Computed properties of Ni2Mo2AgCu3 (P4mm)

Ni2Mo2AgCu3 was modelled from Ti2Mo2AgCu3 (P4mm; itself made from TiCu by substitution) by replacing Ti by Ni.

How was it computed?
The geometry is from r2SCAN (VASP, 500 eV cutoff) under symmetry constraints. Values from PBEsol (VASP) and the machine-learned potential PET-OMat-S follow a separate relaxation.

Computing times, on virtual CPUs of a shared Intel Xeon server
Method | k-points | One run
r2SCAN (VASP) | 11×11×3 | not given
r2SCAN (GPAW) | 11×11×3 | 3 min on 6 CPUs
PBEsol (VASP) | 11×11×3 | not given
PET-OMat-S | n/a | under 1 s on 1 CPU
One run is the wall time to compute the 8-atom cell from scratch, at fixed geometry with those k-points, plus any analysis of its bands, orbitals and charges, which differs between methods.

The cell's proportions changed by 57% as it relaxed. The properties listed below are for a state with no moment on Ni. The density of states is a broadened average over interpolated bands, and can be 20% or more from the value at the Fermi level itself.

Where are the atoms?
data_Ni2Mo2AgCu3
_symmetry_space_group_name_H-M 'P4mm'
_symmetry_Int_Tables_number 99
_cell_length_a 2.638
_cell_length_b 2.638
_cell_length_c 14.896
_cell_angle_alpha 90
_cell_angle_beta 90
_cell_angle_gamma 90
loop_
_atom_site_label
_atom_site_fract_x
_atom_site_fract_y
_atom_site_fract_z
Ni1 0 0 0.1987
Ni2 0 0 0.6742
Cu1 0 0 0.4526
Cu2 0 0 0.9297
Cu3 0.5 0.5 0.5647
Mo1 0.5 0.5 0.3185
Mo2 0.5 0.5 0.7967
Ag1 0.5 0.5 0.0649

What does the calculation predict?
Formation energy (eV/atom): r2SCAN gives 0.137, PBEsol gives 0.095, PET-OMat-S gives 0.101
Volume per atom (Å³): r2SCAN gives 12.96, PBEsol gives 12.74, PET-OMat-S gives 13.24
Bulk modulus (GPa): PET-OMat-S gives 163
Density of states at E_F (states/eV per atom): r2SCAN gives 0.71, PBEsol gives 0.72

It has no band gap in r2SCAN, and the states at the Fermi level are mainly Mo d and Ni d.

What is known of its stability?
At 0 K, PET-OMat-S finds no imaginary vibration at the zone centre. In r2SCAN it is unstable against its elements.